PbMnBr4 (P2/m)

The starting structure is a calculated one from the Alexandria database (agm005728002).

How was it computed?
Structure relaxed by HSE06+D3 in the program VASP. Also run on that structure: r2SCAN+D3(BJ)+SOC (VASP). Relaxed separately: r2SCAN+D3(BJ) (our DFT code).

Computing times, on virtual CPUs of a shared AMD EPYC server
Method | k-points | One run
HSE06+D3 (VASP) | 2×3×2 | not given
r2SCAN+D3(BJ) (our DFT code) | 3×6×4 | 75 s on 1 CPU
r2SCAN+D3(BJ)+SOC (VASP) | 3×6×4 | not given
r2SCAN+rVV10 (our DFT code) | 3×6×4 | 35 s on 1 CPU
HISS (our DFT code) | 2×4×2 | 94 s on 1 CPU
PBEsol+DMFT (w2dynamics) | 8×6×6 | not given
One run is the wall time to compute the 6-atom cell from scratch, at fixed geometry with those k-points, plus any analysis of its bands, orbitals and charges, which differs between methods. Semilocal runs correct the energies, forces and stresses of HSE06+D3 (VASP) for a coarse k-mesh, and a single run's time leaves them out. DMFT's k-points and times are for primitive cells, which can have fewer atoms, and one run covers its bands and all the iterations of its loop.

The formation energy's elemental references include the Br2 molecule and antiferromagnetic fcc Mn. HSE06+D3 (VASP): In tests on layered crystals, this functional mostly had a layer's own lattice within 1%, but put the layers 2 to 3% too far apart. The HSE06+D3 k-mesh is coarse, which can put its gap about 0.1 eV off. Bulk PbMnBr4 was computed with parallel spins. At its relaxed geometry under rVV10, the lower of two antiparallel starts ends within 15 meV per magnetic atom, so the true order is left open.

What does the calculation predict?
Method | Band gap (eV) | Formation energy (eV/atom) | Spin moment per atom (μB) | Volume per atom (Å³)
HSE06+D3 | 3.80 | n/a | 0.83 | 32.09
r2SCAN+D3(BJ) | 3.08 | −1.318 | 0.83 | 30.98
r2SCAN+D3(BJ)+SOC | 2.96 | n/a | 0.83 | n/a

rVV10 in our DFT code disagrees on the band gap, giving 1.76 eV. Local-orbital LDA in the program GPAW disagrees on the band gap, giving 1.91 eV. Dynamical mean-field theory (PBEsol+DMFT in w2dynamics; U = 6.8 eV and J = 0.76 eV on Mn d; a static U of 3 eV on Br p) describes the paramagnet at 600 K. Such results depend on U and J, and a gap is typically 0.6 eV off. The paramagnet is an insulator, whose states are 17% Mn d just below the gap and 0% just above. It has a gap of about 3.6 eV and unscreened d moments of up to 4.9 μB.

What is known of its stability?
At 0 K, rVV10 in our DFT code finds no imaginary vibration at the zone centre.

Where are the atoms?
The crystal is monoclinic (P2/m). Its primitive cell in extended XYZ format, in Å:
6
Lattice="7.3026 0 0.994 0 4.0897 0 -1.0903 0 6.2991" pbc="T T T"
Mn 3.651 2.045 0.497
Br 2.399 0 1.829
Br 3.814 0 5.464
Br 0.626 2.045 4.896
Br 5.587 2.045 2.397
Pb 0 0 0

Mn has 6 Br at 2.71 to 2.74 Å; Pb has 6 Br at 3.02 Å.